Monoclinic Mg3Zn3SiO8 from first principles

Mg3Zn3SiO8 was derived from Mg6GeO8 (Fm-3m) by replacing 50% of the Mg by Zn in an ordered pattern, then replacing Ge by Si.

Method
We optimised the atoms and lattice with plane-wave r2SCAN in our DFT code, keeping the symmetry. For comparison we relaxed it with the hybrid HSE06 (VASP) and PBEsol (our DFT code).

Computing times, on virtual CPUs of a shared AMD EPYC server
Method | k-points | One run
r2SCAN (our DFT code) | 6×6×6 | 77 s on 1 CPU
PBEsol (our DFT code) | 6×6×6 | 54 s on 1 CPU
DD-RSH-CAM (VASP) | 3×3×3 | not given
HSE06 (VASP) | 3×3×3 | not given
One run is the wall time to compute the 15-atom cell from scratch, at fixed geometry with those k-points, plus any analysis of its bands, orbitals and charges, which differs between methods. One run of DD-RSH-CAM (VASP) leaves out the run for its permittivity. Semilocal runs correct the energies, forces and stresses of HSE06 (VASP) for a coarse k-mesh, and a single run's time leaves them out.

The HSE06 k-mesh is coarse, which can put its gap about 0.05 eV off.

Properties
Band gap (eV): r2SCAN gives 3.00, HSE06 gives 4.13, PBEsol gives 2.23
Formation energy (eV/atom): r2SCAN gives −2.392, HSE06 gives −2.296, PBEsol gives −2.228
Volume per atom (Å³): r2SCAN gives 9.78, HSE06 gives 9.82, PBEsol gives 9.82
Mean static permittivity: r2SCAN gives 11.5, PBEsol gives 12.3
Bulk modulus (GPa): PBEsol gives 161
Harmonic-mean electron mass (m_e): r2SCAN gives 0.321, HSE06 gives 0.322, PBEsol gives 0.298

In r2SCAN the gap is direct; the valence edge is mainly O p and Zn d; the conduction edge is mainly Zn s and O s. The hybrid DD-RSH-CAM in the program VASP disagrees on the band gap, giving 6.22 eV.

Stability
At 0 K, r2SCAN finds no imaginary vibration at the zone centre.

Structure
Monoclinic, C2/m (No. 12), with a = 8.359 Å, b = 8.380 Å, c = 5.911 Å, β = 134.9°
O 4h (0, 0.247, 1/2), 4i (0.784, 0, 0.004), 4g (0, 0.217, 0), 4i (0.215, 0, 0.432)
Zn 4f (1/4, 1/4, 1/2), 2d (0, 1/2, 1/2)
Mg 2c (0, 0, 1/2), 4e (1/4, 1/4, 0)
Si 2a (0, 0, 0)